Relaxed structures from a DFT study of W on Te's site in TeO2 (P41212)

They can include metastable forms and reference structures, such as a clean host or a free molecule. Learned potentials proposed many of the starting structures, and made any amorphous part.

A periodic cell (O32Te15W, charge +2), relaxed in r2SCAN:
48
Lattice="-9.6885 0 0 0 -9.6885 0 -4.8443 -4.8443 7.7035" pbc="T T T"
Te -9.53 -4.74 0.007
Te -4.669 -4.667 0.003
O -3.144 -1.165 0.442
O -3.101 -6.013 0.508
O -8.44 -1.279 0.537
O -7.864 -5.948 0.562
O -8.96 -8.4 1.283
O -4.183 -8.425 1.412
O -4.117 -3.566 1.432
O -9.045 -3.658 1.489
Te -7.529 -2.332 1.923
Te -2.564 -2.265 1.866
Te -2.601 -7.11 1.959
Te -7.233 -6.965 2.012
O -10.814 -10.235 2.203
O -6.22 -10.39 2.442
O -11 -5.531 2.462
O -6.043 -5.467 2.533
O -3.613 -11.372 3.312
O -8.507 -6.59 3.332
O -8.579 -11.47 3.37
O -3.739 -6.603 3.393
Te -9.807 -9.743 3.735
Te -5.048 -9.891 3.85
Te -9.845 -5.001 3.85
Te -4.9 -4.961 3.972
O -11.446 -8.581 4.315
O -6.626 -3.73 4.327
O -6.524 -8.448 4.396
O -11.419 -3.646 4.365
O -10.299 -10.88 5.183
O -10.381 -6.149 5.243
O -5.551 -11.058 5.262
O -5.383 -5.954 5.519
Te -11.799 -12.07 5.694
Te -11.955 -7.445 5.748
Te -7.174 -12.373 5.776
Te -7.111 -7.408 5.844
O -8.496 -4.203 6.216
O -13.268 -9.029 6.294
O -8.409 -8.956 6.278
O -13.226 -4.114 6.404
O -10.785 -12.705 7.144
O -6.116 -13.274 7.157
O -10.858 -7.941 7.198
O -6.007 -7.988 7.265
Te -9.581 -14.374 7.696
W -14.294 -14.298 7.687

A periodic cell (O32Te15W), relaxed in r2SCAN:
48
Lattice="-9.6885 0 0 0 -9.6885 0 -4.8443 -4.8443 7.7035" pbc="T T T"
W -9.16 -9.532 0.056
O -3.006 -6.004 0.411
O -7.98 -6.088 0.479
O -8.087 -1.269 0.507
O -3.424 -1.275 0.58
O -4.167 -8.366 1.343
O -9.067 -8.4 1.464
O -8.943 -3.692 1.454
O -4.129 -3.719 1.507
Te -2.571 -7.102 1.877
Te -7.34 -7.005 1.988
Te -2.623 -2.239 1.968
Te -7.395 -2.412 2.122
O -6.145 -5.404 2.315
O -6.282 -10.373 2.546
O -10.976 -5.511 2.472
O -11.156 -10.288 2.588
O -8.761 -11.479 3.212
O -3.752 -6.53 3.217
O -3.807 -11.484 3.363
O -8.484 -6.495 3.389
Te -4.979 -4.892 3.748
Te -9.856 -9.796 3.838
Te -5.047 -9.785 3.856
Te -9.855 -4.913 3.862
O -6.651 -3.476 4.086
O -11.45 -3.544 4.304
O -6.611 -8.486 4.385
O -11.39 -8.433 4.37
O -5.542 -6.093 5.054
O -10.365 -10.85 5.321
O -5.432 -10.839 5.349
O -10.407 -6.009 5.292
Te -11.951 -12.083 5.716
Te -7.027 -12.237 5.823
Te -11.941 -7.393 5.826
Te -7.058 -7.318 5.809
O -8.454 -4.184 6.238
O -13.395 -4.013 6.195
O -13.177 -9.015 6.308
O -8.391 -8.885 6.313
O -10.944 -12.775 7.14
O -5.888 -7.943 7.15
O -10.806 -7.917 7.231
Te -9.58 -14.352 7.646
O -5.939 -5.192 7.565
Te -14.371 -9.548 7.676
Te -9.494 -9.533 7.673

A periodic cell (O32Te15W, charge +1, atomic moments summing to 0.7 μB), relaxed in r2SCAN:
48
Lattice="-9.6885 0 0 0 -9.6885 0 -4.8443 -4.8443 7.7035" pbc="T T T"
W -9.275 -9.479 0.107
O -3.047 -6.011 0.434
O -7.924 -5.959 0.51
O -3.381 -1.263 0.529
O -8.233 -1.273 0.587
O -4.165 -8.394 1.361
O -9.086 -8.266 1.405
O -4.134 -3.677 1.5
O -9.011 -3.632 1.487
Te -2.559 -7.118 1.874
Te -2.625 -2.26 1.925
Te -7.309 -6.971 1.97
Te -7.44 -2.374 2.032
O -6.217 -10.359 2.415
O -10.926 -10.348 2.442
O -10.962 -5.534 2.442
O -6.049 -5.453 2.365
O -3.691 -6.586 3.276
O -8.569 -11.474 3.386
O -3.722 -11.414 3.355
O -8.442 -6.469 3.381
Te -9.824 -9.788 3.843
Te -5.065 -9.806 3.811
Te -4.909 -4.975 3.818
Te -9.855 -4.95 3.854
O -6.628 -3.641 4.194
O -11.435 -8.555 4.365
O -6.624 -8.496 4.363
O -11.484 -3.621 4.359
O -5.58 -10.916 5.241
O -10.38 -6.113 5.24
O -5.446 -6.141 5.17
O -10.305 -10.912 5.294
Te -7.084 -12.319 5.745
Te -11.91 -12.083 5.721
Te -11.95 -7.424 5.782
Te -7.076 -7.347 5.795
O -8.512 -4.138 6.202
O -13.254 -8.997 6.289
O -8.408 -8.918 6.3
O -13.424 -3.968 6.302
O -10.928 -12.749 7.178
O -10.856 -7.926 7.229
O -5.948 -7.916 7.203
O -6.12 -4.753 7.496
Te -9.593 -14.356 7.661
Te -14.385 -9.521 7.702
Te -9.507 -9.526 7.693

A periodic cell (O32Te15W, charge +2), relaxed in r2SCAN:
48
Lattice="-9.6885 0 0 0 -9.6885 0 -4.8443 -4.8443 7.7035" pbc="T T T"
O -7.921 -6.173 0.418
O -3.09 -6.048 0.378
O -8.254 -1.218 0.421
O -3.235 -1.383 0.509
O -9.067 -8.577 1.283
O -4.052 -8.488 1.365
O -8.892 -3.72 1.433
O -4.344 -3.897 1.649
Te -2.545 -7.108 1.846
Te -7.489 -7.233 1.899
Te -7.529 -2.231 1.873
Te -2.499 -2.22 2.04
O -11.076 -10.28 2.386
O -6.274 -5.56 2.41
O -11.047 -5.443 2.43
O -6.329 -10.211 2.534
O -3.791 -6.506 3.147
O -8.733 -11.431 3.231
O -8.704 -6.722 3.238
O -3.781 -11.483 3.343
Te -4.888 -4.793 3.355
Te -9.813 -9.717 3.699
Te -9.8 -5.035 3.784
Te -5.062 -9.752 3.855
O -6.547 -3.576 4.147
O -11.255 -3.451 4.234
O -11.444 -8.483 4.282
O -6.345 -8.222 4.545
O -10.26 -10.745 5.247
O -5.593 -10.864 5.288
O -10.421 -6.043 5.255
Te -7.062 -12.303 5.684
Te -11.749 -12.064 5.686
Te -11.951 -7.443 5.768
Te -7.097 -7.356 6.056
O -13.031 -4.138 6.158
O -13.276 -9.012 6.271
O -8.23 -4.287 6.271
O -8.427 -8.922 6.359
O -5.515 -5.798 6.412
O -5.822 -12.889 7.032
O -10.637 -12.718 7.057
O -10.835 -8.012 7.19
W -14.207 -14.314 7.36
O -6.072 -8.142 7.418
Te -9.482 -14.382 7.62
Te -9.601 -9.673 7.61
Te -14.366 -9.628 7.692

A periodic cell (O32Te15W, charge +1, atomic moments summing to 0.7 μB), relaxed in r2SCAN:
48
Lattice="-9.6885 0 0 0 -9.6885 0 -4.8443 -4.8443 7.7035" pbc="T T T"
Te -9.543 -4.668 0.009
Te -4.662 -4.721 0.006
W -9.465 -9.389 0.389
O -3.282 -1.23 0.446
O -3.072 -6.015 0.512
O -7.883 -5.887 0.536
O -8.284 -1.214 0.638
O -4.188 -8.411 1.391
O -9.066 -3.598 1.491
O -4.098 -3.619 1.46
O -9.022 -8.152 1.59
Te -2.633 -2.291 1.84
Te -2.587 -7.133 1.955
Te -7.251 -6.892 1.997
Te -7.482 -2.336 1.982
O -10.629 -10.247 2.218
O -6.191 -10.361 2.395
O -5.968 -5.384 2.389
O -10.944 -5.561 2.471
O -3.616 -11.336 3.298
O -8.517 -11.487 3.439
O -3.716 -6.58 3.36
O -8.33 -6.337 3.428
Te -5.057 -9.798 3.799
Te -9.765 -9.814 3.852
Te -9.865 -4.949 3.894
Te -4.94 -4.945 3.938
O -11.441 -8.606 4.345
O -6.632 -3.695 4.255
O -6.622 -8.502 4.369
O -11.605 -3.822 4.513
O -10.421 -11.016 5.157
O -5.538 -10.959 5.197
O -10.292 -6.212 5.23
O -5.515 -6.105 5.287
Te -7.096 -12.309 5.761
Te -11.978 -12.165 5.765
Te -11.92 -7.441 5.761
Te -7.128 -7.37 5.792
O -8.559 -4.124 6.185
O -13.3 -8.956 6.285
O -8.421 -9.011 6.29
O -13.494 -13.664 6.599
O -10.903 -12.702 7.214
O -10.853 -7.972 7.221
O -6.033 -7.933 7.24
O -6.281 -13.879 7.645
Te -9.607 -14.339 7.663

A periodic cell (O32Te15W), relaxed in r2SCAN:
48
Lattice="-9.6885 0 0 0 -9.6885 0 -4.8443 -4.8443 7.7035" pbc="T T T"
Te -4.805 -9.513 0.045
Te -9.558 -4.733 0.025
Te -4.676 -4.689 0.041
W -9.406 -9.384 0.076
O -3.091 -6.074 0.489
O -7.969 -1.016 0.547
O -0.937 -0.859 0.495
O -7.928 -5.974 0.624
O -3.455 -1.25 0.596
O -9.054 -3.514 1.376
O -9.054 -8.388 1.512
O -4.216 -8.416 1.477
O -4.027 -3.679 1.531
Te -7.48 -2.247 1.927
Te -2.588 -2.229 1.939
Te -2.591 -7.129 1.967
Te -7.301 -7.002 2.062
O -10.938 -5.536 2.446
O -6.162 -10.36 2.478
O -6.076 -5.474 2.498
O -8.598 -11.5 3.359
O -3.692 -11.402 3.394
O -3.695 -6.558 3.372
O -8.467 -6.511 3.451
Te -10.067 -9.954 3.776
Te -5.041 -9.818 3.887
Te -9.855 -4.97 3.882
Te -4.956 -4.957 3.969
O -11.435 -3.598 4.313
O -11.587 -8.541 4.358
O -6.638 -8.497 4.356
O -6.616 -3.726 4.415
O -5.561 -10.952 5.299
O -10.431 -6.091 5.271
O -5.502 -6.149 5.305
O -10.401 -10.939 5.419
Te -7.127 -12.29 5.835
Te -11.978 -12.188 5.752
Te -12.012 -7.442 5.815
Te -7.148 -7.428 5.817
O -13.319 -4.279 6.192
O -13.266 -9.061 6.314
O -8.436 -8.987 6.336
O -8.437 -4.147 6.391
O -5.908 -12.882 7.16
O -10.959 -12.784 7.221
O -6.052 -8.14 7.16
O -10.861 -7.96 7.227

A periodic cell (O32Te15W), relaxed in r2SCAN:
48
Lattice="-9.6885 0 0 0 -9.6885 0 -4.8443 -4.8443 7.7035" pbc="T T T"
W -9.479 -9.4 0.023
Te -4.786 -4.658 0.002
Te -4.714 -9.601 0.103
O -3.13 -5.994 0.465
O -8.097 -1.075 0.498
O -8.003 -6.088 0.57
O -9.075 -3.536 1.323
O -4.222 -3.558 1.391
O -4.244 -8.389 1.469
O -9.127 -8.5 1.57
Te -2.759 -1.957 1.765
Te -2.568 -7.094 1.888
Te -7.558 -2.259 1.887
Te -7.355 -7.078 2.024
O -6.16 -10.367 2.36
O -10.875 -5.59 2.427
O -6.115 -5.496 2.384
O -11.256 -10.16 2.611
O -8.701 -11.4 3.268
O -3.646 -6.52 3.302
O -3.836 -11.473 3.397
O -8.455 -6.542 3.457
Te -5.055 -9.889 3.821
Te -4.985 -5.008 3.849
Te -9.938 -9.765 3.871
Te -9.873 -4.967 3.887
O -6.797 -8.616 4.277
O -11.473 -3.715 4.308
O -6.632 -3.794 4.448
O -11.456 -8.455 4.456
O -5.522 -6.343 5.045
O -10.44 -10.983 5.27
O -5.628 -10.968 5.266
O -10.402 -6.058 5.326
Te -11.932 -12.254 5.715
Te -7.155 -7.45 5.697
Te -7.114 -12.317 5.838
Te -12.059 -7.362 5.842
O -8.636 -8.952 6.21
O -13.427 -4.3 6.158
O -13.254 -9.046 6.296
O -8.296 -4.266 6.501
O -6.11 -8.251 7.034
O -10.875 -12.88 7.15
O -5.873 -12.73 7.214
O -10.973 -7.866 7.301
Te -14.435 -9.592 7.669
O -5.956 -5.678 7.702

A periodic cell (O32Te15W, charge +2), relaxed in r2SCAN:
48
Lattice="-9.6885 0 0 0 -9.6885 0 -4.8443 -4.8443 7.7035" pbc="T T T"
W -9.56 -9.402 0.012
Te -4.697 -4.596 0.017
O -1.266 -0.749 0.085
O -7.964 -6.153 0.525
O -3.124 -5.971 0.455
O -8.201 -1.087 0.489
O -4.173 -8.478 1.28
O -4.045 -3.413 1.324
O -9.061 -3.618 1.372
O -9.245 -8.524 1.551
Te -2.597 -7.122 1.85
Te -7.558 -2.234 1.882
Te -7.369 -7.118 2.009
O -6.235 -10.321 2.367
O -10.976 -5.523 2.423
Te -2.4 -2.468 2.38
O -6.203 -5.561 2.469
O -11.169 -10.458 2.792
O -3.747 -6.64 3.248
O -8.644 -11.485 3.351
O -3.821 -11.522 3.41
O -8.571 -6.621 3.418
Te -5.115 -9.788 3.776
Te -9.762 -5.06 3.784
Te -4.995 -5.038 3.871
Te -9.872 -9.821 4.015
O -11.578 -3.423 4.129
O -6.698 -8.497 4.288
O -11.37 -8.46 4.421
O -6.561 -3.756 4.392
O -5.61 -10.888 5.224
O -5.453 -6.267 5.205
O -10.489 -5.905 5.289
O -10.453 -10.961 5.442
Te -7.092 -12.252 5.751
Te -12.114 -12.143 5.758
Te -12.053 -7.414 5.821
Te -7.082 -7.404 5.791
O -13.426 -4.18 6.147
O -8.559 -8.966 6.183
O -13.215 -9.072 6.288
O -8.392 -4.202 6.259
O -10.996 -12.986 7.073
O -6.045 -8.208 7.107
O -5.916 -12.707 7.159
O -10.904 -7.834 7.247
Te -9.662 -14.336 7.542
Te -14.415 -9.611 7.659

A periodic cell (O32Te15W, charge +1, atomic moments summing to 0.7 μB), relaxed in r2SCAN:
48
Lattice="-9.6885 0 0 0 -9.6885 0 -4.8443 -4.8443 7.7035" pbc="T T T"
W -9.512 -9.376 0.025
Te -4.762 -4.658 0.012
O -3.141 -6.001 0.461
O -8.145 -1.056 0.524
O -7.996 -6.074 0.566
O -9.091 -3.545 1.349
O -4.189 -8.483 1.363
O -4.175 -3.552 1.409
O -9.185 -8.475 1.57
Te -2.567 -7.109 1.873
Te -7.549 -2.255 1.886
Te -2.656 -2.111 1.911
Te -7.388 -7.067 2.031
O -6.172 -10.377 2.382
O -10.922 -5.58 2.418
O -6.145 -5.512 2.42
O -11.123 -10.359 2.672
O -8.626 -11.451 3.346
O -3.694 -6.602 3.275
O -3.765 -11.488 3.437
O -8.502 -6.549 3.464
Te -5.086 -9.823 3.811
Te -9.859 -4.975 3.848
Te -9.866 -9.82 3.943
Te -4.979 -5.028 3.86
O -6.754 -8.594 4.299
O -11.496 -3.649 4.26
O -11.406 -8.49 4.44
O -6.574 -3.771 4.437
O -5.499 -6.337 5.096
O -5.579 -10.933 5.254
O -10.439 -5.987 5.324
O -10.425 -11.004 5.351
Te -12.018 -12.216 5.649
Te -7.124 -7.426 5.738
Te -7.084 -12.257 5.789
Te -12.05 -7.413 5.825
O -8.603 -8.967 6.221
O -13.445 -4.247 6.158
O -13.254 -9.055 6.289
O -8.393 -4.185 6.346
O -10.982 -12.931 7.145
O -6.096 -8.214 7.083
O -5.896 -12.697 7.2
O -10.946 -7.871 7.283
Te -9.689 -14.313 7.612
Te -14.427 -9.596 7.68
O -6.029 -5.609 7.702

A periodic cell (O64Te31W, charge +2), relaxed in r2SCAN:
96
Lattice="0 9.6885 -7.7035 9.6885 0 -7.7035 -9.6885 0 -7.7035" pbc="T T T"
O -1.163 9.133 -20.9
O 1.065 7.877 -19.751
Te -0.173 9.582 -19.325
O -1.763 5.929 -18.713
O 4.099 8.427 -17.891
O -0.765 8.46 -17.947
Te -2.283 7.104 -17.341
Te 2.559 7.13 -17.342
O -3.607 5.513 -16.831
O 1.291 5.498 -16.814
O -5.999 6.615 -15.881
O -1.128 6.599 -15.935
O 3.715 6.613 -15.944
Te -4.714 4.97 -15.406
Te 0.167 5.028 -15.381
Te 5.044 5.044 -15.401
O 6.604 8.52 -14.976
O -3.071 3.684 -14.932
O 1.817 3.753 -14.859
O -8.463 8.395 -14.877
O -3.089 8.562 -14.869
O 1.753 8.564 -14.862
O 0.717 1.277 -14.129
O -4.168 6.076 -13.983
O 0.673 6.162 -13.966
O 5.569 6.164 -13.982
Te -2.569 2.6 -13.476
Te -7.56 7.337 -13.474
Te -2.583 7.407 -13.461
Te 2.288 7.442 -13.451
Te 7.171 7.442 -13.534
Te 2.463 2.751 -13.413
O -6.125 4.21 -12.989
O 3.67 4.249 -12.952
O -6.265 9.002 -13.028
O 3.591 9.038 -12.957
O -1.275 4.205 -12.934
O -1.235 8.923 -12.844
O -3.719 3.147 -12.1
O 1.217 3.165 -12.072
O -3.769 7.92 -12.097
O 6.102 8.027 -12.094
O 6.015 3.073 -12.014
O 1.192 7.953 -11.982
Te -4.967 4.806 -11.648
Te -5.084 9.519 -11.636
Te 4.748 9.565 -11.562
Te 9.52 4.608 -11.472
Te 4.799 4.716 -11.465
Te -0.126 4.75 -11.543
Te -0.104 9.525 -11.477
O -1.734 1.203 -11.117
O 3.07 1.187 -11.068
O -6.614 6.016 -11.093
O -6.508 1.238 -11.04
O 3.146 5.971 -11.009
O -1.648 6.122 -11.005
O -5.422 3.684 -10.152
O 4.197 8.425 -10.165
O 9.001 3.43 -10.077
O -0.656 3.604 -10.142
O 4.207 3.562 -10.118
O -0.541 8.564 -9.874
Te -6.922 2.479 -9.694
Te 7.335 2.138 -9.64
Te -2.247 2.292 -9.648
Te 2.545 2.264 -9.617
Te 2.599 7.117 -9.629
Te -2.252 7.165 -9.554
O 6 0.635 -9.202
O -3.519 0.672 -9.136
O 1.275 0.662 -9.127
O -3.518 5.576 -9.116
O 1.26 5.55 -9.077
O -8.377 0.728 -9.005
O 8.409 1.242 -8.252
O 3.669 1.727 -8.2
O -5.921 1.829 -8.248
O -1.119 1.759 -8.241
O -1.161 6.601 -8.125
Te 4.948 0.133 -7.704
W -9.445 0.234 -7.731
Te -4.659 0.168 -7.725
Te 0.152 0.152 -7.701
Te 0.134 4.942 -7.699
O -3.077 3.712 -7.163
O 1.731 3.667 -7.204
O -4.188 1.29 -6.289
O 0.666 1.274 -6.275
O 5.555 1.256 -6.323
O 0.636 5.991 -6.197
Te 2.266 2.544 -5.785
Te -2.558 2.558 -5.763
O -1.265 4.1 -5.213
O 1.186 3.071 -4.336
O -1.811 1.078 -3.366

A periodic cell (O64Te31W), relaxed in r2SCAN:
96
Lattice="0 9.6885 -7.7035 9.6885 0 -7.7035 -9.6885 0 -7.7035" pbc="T T T"
O -1.511 9.199 -20.522
O 1.019 7.95 -19.856
Te 4.682 9.539 -19.261
Te -0.23 9.584 -19.225
O -1.726 5.915 -18.668
O -0.7 8.414 -17.813
O 4.154 8.426 -17.833
Te 2.533 7.133 -17.354
Te -2.279 7.108 -17.329
O -3.599 5.506 -16.796
O 1.255 5.511 -16.83
O -0.967 1.805 -15.879
O -1.167 6.591 -15.886
O 3.634 6.6 -15.926
W 0.271 0.286 -15.396
Te -4.715 4.969 -15.382
Te 0.131 5 -15.402
Te 4.95 4.997 -15.413
O 8.64 8.855 -15.444
O -3.102 3.666 -14.862
O -3.137 8.535 -14.891
O 1.784 8.528 -14.94
O -8.037 8.628 -14.899
O 1.71 3.67 -14.837
O -4.185 6.095 -13.966
O 0.695 6.125 -14.004
O 5.459 6.133 -14.027
O 0.612 1.215 -13.858
Te 7 7.664 -13.612
Te -7.508 7.426 -13.523
Te -2.574 7.41 -13.495
Te 2.348 7.384 -13.549
Te -2.545 2.575 -13.428
Te 2.314 2.636 -13.39
O -1.198 4.126 -12.985
O 3.621 4.148 -12.952
O -6.075 4.157 -12.965
O -6.135 9.016 -12.957
O -1.237 9 -13.044
O 3.682 8.969 -13.026
O 1.263 7.948 -12.127
O -3.665 7.964 -12.054
O -3.651 3.146 -12.016
O 6.025 3.076 -12.034
O 1.209 3.186 -11.968
O 5.972 7.823 -11.958
Te 9.527 4.69 -11.557
Te -0.107 9.453 -11.599
Te 4.778 9.452 -11.555
Te -4.979 4.732 -11.55
Te -0.169 4.739 -11.524
Te 4.767 4.688 -11.527
O -6.549 1.165 -11.12
O 3.091 1.169 -11.052
O -1.909 5.893 -11.138
O -6.615 6.008 -11.066
O 3.158 5.98 -11.056
O -1.742 1.226 -10.945
O -0.624 8.132 -10.374
O 9.044 3.505 -10.169
O -5.555 3.575 -10.149
O -0.675 3.618 -10.098
O 4.218 3.56 -10.126
O 4.124 8.428 -10.113
Te -7.088 2.3 -9.737
Te -2.235 7.067 -9.693
Te 7.503 2.199 -9.574
Te 2.613 2.259 -9.59
Te 2.565 7.072 -9.649
Te -2.294 2.334 -9.539
O 1.335 5.413 -9.163
O -3.677 5.512 -9.17
O -3.581 0.717 -9.073
O 1.272 0.705 -9.103
O 6.316 0.562 -8.911
O -1.162 6.285 -8.384
O -6.091 1.683 -8.258
O 3.792 1.645 -8.239
O 3.662 6.58 -8.194
O -1.148 1.781 -8.146
Te 0.188 4.896 -7.754
Te -4.726 0.148 -7.693
Te 0.162 0.148 -7.684
Te 5.049 0.091 -7.604
O 1.844 3.636 -7.196
O -3.112 3.686 -7.18
O 0.698 6.115 -6.4
O 0.72 1.24 -6.26
O -4.227 1.291 -6.279
O 5.529 1.249 -6.199
Te 2.341 2.531 -5.756
Te -2.569 2.556 -5.778
O -1.255 4.119 -5.269
O 1.215 3.094 -4.358
O -1.701 1.023 -3.247
O 1.147 0.561 -1.555

A periodic cell (O64Te31W, charge +1, atomic moments summing to 0.7 μB), relaxed in r2SCAN:
96
Lattice="0 9.6885 -7.7035 9.6885 0 -7.7035 -9.6885 0 -7.7035" pbc="T T T"
O -1.403 8.992 -20.448
O 1.089 7.931 -19.785
Te -0.164 9.557 -19.17
O -1.706 6.004 -18.73
O 4.156 8.475 -17.834
O -0.637 8.43 -17.732
Te -2.265 7.128 -17.327
Te 2.558 7.124 -17.341
O -3.595 5.53 -16.833
O 1.286 5.514 -16.826
O -0.998 1.844 -15.904
O -1.171 6.568 -15.893
O 3.675 6.612 -15.915
W 0.22 0.307 -15.389
Te -4.708 5.011 -15.403
Te 0.145 5 -15.411
O 8.54 8.931 -15.427
O -3.111 3.673 -14.89
O 1.714 3.652 -14.85
O -8.118 8.629 -14.875
O -3.096 8.552 -14.913
O 1.798 8.557 -14.934
O -4.163 6.131 -13.994
O 0.698 6.133 -14.015
O 5.521 6.128 -14.024
O 0.552 1.232 -13.855
Te -2.536 2.588 -13.464
Te -7.502 7.441 -13.518
Te -2.558 7.435 -13.496
Te 2.332 7.399 -13.539
Te 7.076 7.514 -13.47
Te 2.315 2.626 -13.401
O -1.224 4.141 -12.984
O -6.089 4.186 -12.97
O 3.61 4.15 -12.968
O -6.154 9.032 -12.977
O -1.25 9.031 -13.021
O 3.635 8.991 -13.01
O -3.68 3.1 -12.063
O 6.021 3.092 -12.051
O 1.225 7.936 -12.12
O -3.687 7.981 -12.075
O 1.22 3.178 -11.967
O 5.957 7.813 -11.968
Te -4.972 4.723 -11.556
Te -4.996 9.543 -11.59
Te -0.103 9.48 -11.587
Te 4.715 9.514 -11.558
Te -0.176 4.749 -11.532
Te 4.74 4.693 -11.537
O 3.067 1.19 -11.055
O -1.87 5.93 -11.116
O -6.568 6.016 -11.056
O 3.142 5.995 -11.057
O -1.72 1.19 -10.982
O -0.626 8.194 -10.325
O -5.542 3.564 -10.156
O 9.056 3.585 -10.161
O -0.672 3.608 -10.119
O 4.174 3.564 -10.14
O 4.121 8.455 -10.121
Te -7.093 2.303 -9.711
Te 2.531 2.313 -9.664
Te -2.225 7.096 -9.67
Te 2.556 7.096 -9.65
Te -2.283 2.312 -9.584
Te 7.519 2.289 -9.62
O -3.659 5.521 -9.181
O -3.59 0.71 -9.115
O 1.278 0.725 -9.104
O 6.213 0.656 -9.055
O 1.309 5.46 -9.148
O -6.082 1.678 -8.254
O -1.184 6.337 -8.321
O 3.723 1.719 -8.237
O -1.157 1.767 -8.174
O 3.665 6.611 -8.204
Te 4.917 0.246 -7.782
Te -4.709 0.147 -7.711
Te 0.161 0.161 -7.68
Te 0.174 4.918 -7.736
Te -4.71 4.995 -7.721
O -3.096 3.697 -7.197
O 1.833 3.675 -7.199
O 0.664 6.121 -6.354
O 5.589 1.167 -6.299
O -4.197 1.297 -6.304
O 0.712 1.282 -6.272
Te -2.567 2.565 -5.788
Te 2.324 2.568 -5.763
O -1.242 4.154 -5.278
O 1.206 3.114 -4.351
Te -0.126 4.721 -3.879
O 3.123 1.164 -3.41
O -1.67 1.098 -3.276
O 1.139 0.601 -1.532

A periodic cell (O64Te31W, charge +2), relaxed in r2SCAN:
96
Lattice="0 9.6885 -7.7035 9.6885 0 -7.7035 -9.6885 0 -7.7035" pbc="T T T"
O -1.392 8.984 -20.641
O 1.039 7.872 -19.765
Te -0.19 9.54 -19.307
Te 4.603 9.546 -19.301
O -1.694 6.026 -18.705
O -0.699 8.511 -17.797
O 4.108 8.457 -17.835
Te -2.283 7.124 -17.288
Te 2.569 7.13 -17.328
O -3.543 5.511 -16.818
O 1.291 5.474 -16.803
O -1.124 6.626 -15.889
O 3.683 6.603 -15.9
Te -4.694 4.956 -15.45
Te 0.068 9.675 -15.503
Te 0.141 4.973 -15.406
O 1.73 8.432 -14.993
O 1.649 3.575 -14.909
O -3.086 3.686 -14.903
O -8.288 8.433 -14.902
O -3.186 8.434 -14.927
O 6.539 8.377 -14.866
O 0.585 1.092 -14.042
O -4.213 6.045 -13.976
O 0.728 6.052 -13.97
O 5.472 6.018 -13.938
Te -7.536 7.397 -13.493
Te -2.674 7.364 -13.464
Te 2.295 7.376 -13.546
Te 2.162 2.529 -13.429
Te -2.564 2.634 -13.428
Te 7.101 7.328 -13.401
O -1.398 9.037 -13.021
O 3.539 9.042 -13.005
O -6.289 9.06 -12.971
O 3.438 4.118 -12.947
O -6.149 4.245 -12.929
O -1.474 4.345 -12.781
O 1.085 8.071 -12.23
O -3.817 3.098 -12.099
O 0.951 3.05 -12.096
O 5.892 3.093 -12.094
O -3.846 7.919 -12.109
O 5.896 7.844 -12.03
Te 4.626 4.688 -11.596
Te -4.917 4.811 -11.571
Te 4.723 9.494 -11.604
Te 9.529 4.692 -11.518
Te -0.179 4.756 -11.47
O -1.723 1.228 -11.069
O -6.456 1.349 -11.131
O -6.545 6.018 -11.053
O 3 6.017 -11.08
O 3.047 1.198 -11.015
O -1.455 6.341 -10.814
O 4.047 8.493 -10.159
O 4.125 3.626 -10.118
O 9.027 3.556 -10.09
O -5.415 3.71 -10.111
O -0.753 3.662 -10.043
Te 7.456 2.206 -9.666
Te -6.938 2.45 -9.685
Te -2.274 2.243 -9.584
Te 2.589 2.309 -9.567
Te 2.524 7.107 -9.625
Te -2.283 7.165 -9.329
O -3.509 0.588 -9.123
O 6.21 0.596 -9.115
O -8.228 0.714 -9.146
O -3.61 5.588 -9.137
O 1.313 0.688 -8.971
O 1.208 5.533 -9.037
O -0.687 8.69 -8.887
O 8.654 1.603 -8.284
O -5.865 1.827 -8.278
O 3.696 6.588 -8.252
O -1.12 1.667 -8.185
O 3.804 1.779 -8.225
W -9.406 0.207 -7.946
O -1.328 6.335 -7.93
Te -4.709 0.136 -7.744
Te 5.027 0.151 -7.712
Te -4.711 4.968 -7.707
Te 0.119 4.885 -7.641
O 1.771 3.55 -7.165
O -3.118 3.663 -7.218
O -4.165 1.208 -6.294
O 5.623 1.225 -6.285
O 0.695 5.955 -6.189
O 0.555 0.939 -6.074
Te -2.624 2.556 -5.766
Te 2.46 2.65 -5.675
O -1.313 4.137 -5.192
Te 0.01 0.07 -4.365
O 1.175 3.043 -4.359
O -1.715 1.182 -3.433

A periodic cell (O32Te15W, charge +2), relaxed in r2SCAN:
48
Lattice="-9.6885 0 0 0 -9.6885 0 -4.8443 -4.8443 7.7035" pbc="T T T"
Te -4.757 -9.561 0.003
Te -9.516 -4.744 0.015
Te -4.667 -4.726 0.004
W -9.472 -9.442 0.238
O -3.15 -1.181 0.446
O -3.086 -6.036 0.526
O -7.821 -5.913 0.56
O -8.326 -1.23 0.64
O -4.207 -8.444 1.412
O -8.899 -8.288 1.411
O -4.085 -3.589 1.413
O -9.065 -3.629 1.477
Te -2.574 -2.322 1.826
Te -2.595 -7.158 1.962
Te -7.162 -6.915 2.006
Te -7.496 -2.369 1.977
O -10.647 -10.189 2.087
O -6.162 -10.476 2.461
O -10.932 -5.623 2.46
O -5.969 -5.4 2.474
O -3.538 -11.387 3.308
O -8.542 -11.507 3.432
O -3.713 -6.629 3.39
O -8.371 -6.516 3.382
Te -9.774 -9.795 3.764
Te -5.031 -9.937 3.888
Te -9.83 -5.038 3.869
Te -4.889 -5.008 3.998
O -11.433 -8.62 4.303
O -6.57 -8.584 4.387
O -11.501 -3.808 4.415
O -6.604 -3.793 4.401
O -10.394 -10.979 5.112
O -10.306 -6.238 5.241
O -5.495 -11.128 5.29
O -5.447 -6.128 5.395
Te -11.875 -12.179 5.69
Te -11.929 -7.476 5.745
Te -7.144 -12.431 5.848
Te -7.117 -7.468 5.801
O -8.514 -4.221 6.231
O -13.284 -9.027 6.28
O -8.436 -9.048 6.255
O -13.348 -4.186 6.536
O -10.825 -12.758 7.141
O -10.855 -7.998 7.205
O -6.151 -13.339 7.282
O -6.044 -8.035 7.257
